Relaxed structures: Ca2ScPd3As4

In Ca2ScPd3As4, one Sc atom in 4 was replaced by Ti, Zr or Lu. All runs used one cell of 40 atoms, in which the atoms and the lattice relaxed.

Ca2ScPd3As4 (P-4m2), relaxed in r2SCAN (our DFT code):
{"group": "P-4m2", "cell": {"a": 4.266, "c": 10.958}, "sites": [["As", "1c", 0.5, 0.5, 0.5], ["As", "1d", 0, 0, 0.5], ["As", "2g", 0, 0.5, 0.8542], ["Ca", "2g", 0, 0.5, 0.2661], ["Pd", "1b", 0.5, 0.5, 0], ["Pd", "2g", 0, 0.5, 0.6255], ["Sc", "1a", 0, 0, 0]]}

Ca2ScPd3As4 (P-4m2), relaxed in PBEsol (our DFT code):
{"group": "P-4m2", "cell": {"a": 4.2, "c": 11.003}, "sites": [["As", "1c", 0.5, 0.5, 0.5], ["As", "1d", 0, 0, 0.5], ["As", "2g", 0, 0.5, 0.8545], ["Ca", "2g", 0, 0.5, 0.2622], ["Pd", "1b", 0.5, 0.5, 0], ["Pd", "2g", 0, 0.5, 0.6298], ["Sc", "1a", 0, 0, 0]]}

Ca2ScPd3As4 (P-4m2), relaxed in BEEF-vdW (VASP):
{"group": "P-4m2", "cell": {"a": 4.227, "c": 11.544}, "sites": [["As", "1c", 0.5, 0.5, 0.5], ["As", "1d", 0, 0, 0.5], ["As", "2g", 0, 0.5, 0.8552], ["Ca", "2g", 0, 0.5, 0.2589], ["Pd", "1b", 0.5, 0.5, 0], ["Pd", "2g", 0, 0.5, 0.6361], ["Sc", "1a", 0, 0, 0]]}

Ca2ScPd3As4 (P-4m2), relaxed in HSE06 (our DFT code):
{"group": "P-4m2", "cell": {"a": 4.169, "c": 11.381}, "sites": [["As", "1c", 0.5, 0.5, 0.5], ["As", "1d", 0, 0, 0.5], ["As", "2g", 0, 0.5, 0.8542], ["Ca", "2g", 0, 0.5, 0.2581], ["Pd", "1b", 0.5, 0.5, 0], ["Pd", "2g", 0, 0.5, 0.6342], ["Sc", "1a", 0, 0, 0]]}

Ti substituting for Sc in Ca2ScPd3As4 (P-4m2), 1 in 4, relaxed in r2SCAN (our DFT code):
{"group": "I-4m2", "cell": {"a": 8.538, "c": 21.71}, "sites": [["As", "2c", 0, 0.5, 0.25], ["As", "2d", 0, 0.5, 0.75], ["As", "4e", 0, 0, 0.2461], ["As", "8h", 0.2456, 0.2544, 0.75], ["As", "8i", 0, 0.2374, 0.9311], ["As", "8i", 0, 0.2503, 0.4263], ["Ca", "8i", 0, 0.2449, 0.6329], ["Ca", "8i", 0, 0.2506, 0.1331], ["Pd", "8g", 0.2484, 0.2484, 0.5], ["Pd", "8i", 0, 0.2472, 0.31], ["Pd", "8i", 0, 0.255, 0.8164], ["Sc", "2b", 0, 0, 0.5], ["Sc", "4f", 0, 0.5, 0.0003], ["Ti", "2a", 0, 0, 0]]}

Ti substituting for Sc in Ca2ScPd3As4 (P-4m2), 1 in 4, relaxed in PBEsol (our DFT code):
{"group": "I-4m2", "cell": {"a": 8.421, "c": 21.739}, "sites": [["As", "2c", 0, 0.5, 0.25], ["As", "2d", 0, 0.5, 0.75], ["As", "4e", 0, 0, 0.2466], ["As", "8h", 0.2466, 0.2534, 0.75], ["As", "8i", 0, 0.2375, 0.9306], ["As", "8i", 0, 0.2506, 0.4268], ["Ca", "8i", 0, 0.246, 0.6312], ["Ca", "8i", 0, 0.2509, 0.1314], ["Pd", "8g", 0.2493, 0.2493, 0.5], ["Pd", "8i", 0, 0.2473, 0.3125], ["Pd", "8i", 0, 0.2543, 0.8174], ["Sc", "2b", 0, 0, 0.5], ["Sc", "4f", 0, 0.5, 0.5002], ["Ti", "2a", 0, 0, 0]]}

Ti substituting for Sc in Ca2ScPd3As4 (P-4m2), 1 in 4, relaxed in BEEF-vdW (VASP):
{"group": "I-4m2", "cell": {"a": 8.47, "c": 22.834}, "sites": [["As", "2c", 0, 0.5, 0.25], ["As", "2d", 0, 0.5, 0.75], ["As", "4e", 0, 0, 0.2471], ["As", "8h", 0.2474, 0.2526, 0.75], ["As", "8i", 0, 0.238, 0.9309], ["As", "8i", 0, 0.25, 0.4273], ["Ca", "8i", 0, 0.2462, 0.6295], ["Ca", "8i", 0, 0.2511, 0.1296], ["Pd", "8g", 0.2498, 0.2498, 0.5], ["Pd", "8i", 0, 0.2474, 0.3163], ["Pd", "8i", 0, 0.2545, 0.8205], ["Sc", "2b", 0, 0, 0.5], ["Sc", "4f", 0, 0.5, 0.0005], ["Ti", "2a", 0, 0, 0]]}

Ti substituting for Sc in Ca2ScPd3As4 (P-4m2), 1 in 4, relaxed in HSE06 (our DFT code):
{"group": "I-4m2", "cell": {"a": 8.35, "c": 22.51}, "sites": [["As", "2c", 0, 0.5, 0.25], ["As", "2d", 0, 0.5, 0.75], ["As", "4e", 0, 0, 0.2466], ["As", "8h", 0.2469, 0.2531, 0.75], ["As", "8i", 0, 0.237, 0.9307], ["As", "8i", 0, 0.2497, 0.4265], ["Ca", "8i", 0, 0.2462, 0.6287], ["Ca", "8i", 0, 0.2514, 0.1293], ["Pd", "8g", 0.2496, 0.2496, 0.5], ["Pd", "8i", 0, 0.2463, 0.3149], ["Pd", "8i", 0, 0.2558, 0.82], ["Sc", "2b", 0, 0, 0.5], ["Sc", "4f", 0, 0.5, 0.0009], ["Ti", "2a", 0, 0, 0]]}

Zr substituting for Sc in Ca2ScPd3As4 (P-4m2), 1 in 4, relaxed in r2SCAN (our DFT code):
{"group": "I-4m2", "cell": {"a": 8.559, "c": 21.837}, "sites": [["As", "2c", 0, 0.5, 0.25], ["As", "2d", 0, 0.5, 0.75], ["As", "4e", 0, 0, 0.2479], ["As", "8h", 0.2477, 0.2523, 0.75], ["As", "8i", 0, 0.2478, 0.9281], ["As", "8i", 0, 0.2497, 0.4265], ["Ca", "8i", 0, 0.247, 0.6332], ["Ca", "8i", 0, 0.2524, 0.135], ["Pd", "8g", 0.2481, 0.2481, 0.5], ["Pd", "8i", 0, 0.2481, 0.3109], ["Pd", "8i", 0, 0.2528, 0.8138], ["Sc", "2b", 0, 0, 0.5], ["Sc", "4f", 0, 0.5, 0.0011], ["Zr", "2a", 0, 0, 0]]}

Zr substituting for Sc in Ca2ScPd3As4 (P-4m2), 1 in 4, relaxed in PBEsol (our DFT code):
{"group": "I-4m2", "cell": {"a": 8.442, "c": 21.863}, "sites": [["As", "2c", 0, 0.5, 0.25], ["As", "2d", 0, 0.5, 0.75], ["As", "4e", 0, 0, 0.2485], ["As", "8h", 0.2485, 0.2515, 0.75], ["As", "8i", 0, 0.2482, 0.9279], ["As", "8i", 0, 0.2497, 0.4269], ["Ca", "8i", 0, 0.2475, 0.6317], ["Ca", "8i", 0, 0.2521, 0.1331], ["Pd", "8g", 0.2484, 0.2484, 0.5], ["Pd", "8i", 0, 0.2485, 0.3133], ["Pd", "8i", 0, 0.2523, 0.8151], ["Sc", "2b", 0, 0, 0.5], ["Sc", "4f", 0, 0.5, 0.0008], ["Zr", "2a", 0, 0, 0]]}

Zr substituting for Sc in Ca2ScPd3As4 (P-4m2), 1 in 4, relaxed in BEEF-vdW (VASP):
{"group": "I-4m2", "cell": {"a": 8.492, "c": 22.956}, "sites": [["As", "2c", 0, 0.5, 0.25], ["As", "2d", 0, 0.5, 0.75], ["As", "4e", 0, 0, 0.2485], ["As", "8h", 0.2488, 0.2512, 0.75], ["As", "8i", 0, 0.2478, 0.9283], ["As", "8i", 0, 0.2497, 0.4274], ["Ca", "8i", 0, 0.2471, 0.63], ["Ca", "8i", 0, 0.2522, 0.1312], ["Pd", "8g", 0.2486, 0.2486, 0.5], ["Pd", "8i", 0, 0.2481, 0.3169], ["Pd", "8i", 0, 0.2529, 0.8184], ["Sc", "2b", 0, 0, 0.5], ["Sc", "4f", 0, 0.5, 0.001], ["Zr", "2a", 0, 0, 0]]}

Zr substituting for Sc in Ca2ScPd3As4 (P-4m2), 1 in 4, relaxed in HSE06 (our DFT code):
{"group": "I-4m2", "cell": {"a": 8.378, "c": 22.606}, "sites": [["As", "2c", 0, 0.5, 0.25], ["As", "2d", 0, 0.5, 0.75], ["As", "4e", 0, 0, 0.2483], ["As", "8h", 0.2484, 0.2516, 0.75], ["As", "8i", 0, 0.2473, 0.928], ["As", "8i", 0, 0.2496, 0.4267], ["Ca", "8i", 0, 0.2473, 0.6294], ["Ca", "8i", 0, 0.2525, 0.1311], ["Pd", "8g", 0.2485, 0.2485, 0.5], ["Pd", "8i", 0, 0.2476, 0.3154], ["Pd", "8i", 0, 0.2536, 0.8176], ["Sc", "2b", 0, 0, 0.5], ["Sc", "4f", 0, 0.5, 0.0013], ["Zr", "2a", 0, 0, 0]]}

Lu substituting for Sc in Ca2ScPd3As4 (P-4m2), 1 in 4, relaxed in r2SCAN (our DFT code):
{"group": "I-4m2", "cell": {"a": 8.557, "c": 21.948}, "sites": [["As", "2c", 0, 0.5, 0.25], ["As", "2d", 0, 0.5, 0.75], ["As", "4e", 0, 0, 0.2512], ["As", "8h", 0.2486, 0.2514, 0.25], ["As", "8i", 0, 0.2499, 0.4273], ["As", "8i", 0, 0.2556, 0.9252], ["Ca", "8i", 0, 0.2503, 0.6336], ["Ca", "8i", 0, 0.2515, 0.1343], ["Lu", "2a", 0, 0, 0], ["Pd", "8g", 0.249, 0.249, 0.5], ["Pd", "8i", 0, 0.249, 0.811], ["Pd", "8i", 0, 0.2508, 0.313], ["Sc", "2b", 0, 0, 0.5], ["Sc", "4f", 0, 0.5, 0.0001]]}

Lu substituting for Sc in Ca2ScPd3As4 (P-4m2), 1 in 4, relaxed in PBEsol (our DFT code):
{"group": "I-4m2", "cell": {"a": 8.429, "c": 22.021}, "sites": [["As", "2c", 0, 0.5, 0.25], ["As", "2d", 0, 0.5, 0.75], ["As", "4e", 0, 0, 0.2508], ["As", "8h", 0.2491, 0.2509, 0.25], ["As", "8i", 0, 0.2498, 0.4272], ["As", "8i", 0, 0.256, 0.9256], ["Ca", "8i", 0, 0.25, 0.6317], ["Ca", "8i", 0, 0.2512, 0.1326], ["Lu", "2a", 0, 0, 0], ["Pd", "8g", 0.2484, 0.2484, 0.5], ["Pd", "8i", 0, 0.2493, 0.8135], ["Pd", "8i", 0, 0.2505, 0.3148], ["Sc", "2b", 0, 0, 0.5], ["Sc", "4f", 0, 0.5, 0.0003]]}

Lu substituting for Sc in Ca2ScPd3As4 (P-4m2), 1 in 4, relaxed in BEEF-vdW (VASP):
{"group": "I-4m2", "cell": {"a": 8.478, "c": 23.143}, "sites": [["As", "2c", 0, 0.5, 0.25], ["As", "2d", 0, 0.5, 0.75], ["As", "4e", 0, 0, 0.2508], ["As", "8h", 0.2491, 0.2509, 0.25], ["As", "8i", 0, 0.2502, 0.4275], ["As", "8i", 0, 0.2561, 0.9258], ["Ca", "8i", 0, 0.2499, 0.6299], ["Ca", "8i", 0, 0.2513, 0.1307], ["Lu", "2a", 0, 0, 0], ["Pd", "8g", 0.248, 0.248, 0.5], ["Pd", "8i", 0, 0.2489, 0.8166], ["Pd", "8i", 0, 0.2504, 0.3181], ["Sc", "2b", 0, 0, 0.5], ["Sc", "4f", 0, 0.5, 0]]}

Lu substituting for Sc in Ca2ScPd3As4 (P-4m2), 1 in 4, relaxed in HSE06 (our DFT code):
{"group": "I-4m2", "cell": {"a": 8.36, "c": 22.822}, "sites": [["As", "2c", 0, 0.5, 0.25], ["As", "2d", 0, 0.5, 0.75], ["As", "4e", 0, 0, 0.2507], ["As", "8h", 0.2492, 0.2508, 0.25], ["As", "8i", 0, 0.2504, 0.4269], ["As", "8i", 0, 0.256, 0.9253], ["Ca", "8i", 0, 0.2498, 0.6294], ["Ca", "8i", 0, 0.2513, 0.1303], ["Lu", "2a", 0, 0, 0], ["Pd", "8g", 0.2474, 0.2474, 0.5], ["Pd", "8i", 0, 0.2492, 0.8158], ["Pd", "8i", 0, 0.2504, 0.3172], ["Sc", "2b", 0, 0, 0.5], ["Sc", "4f", 0, 0.5, 0.5]]}
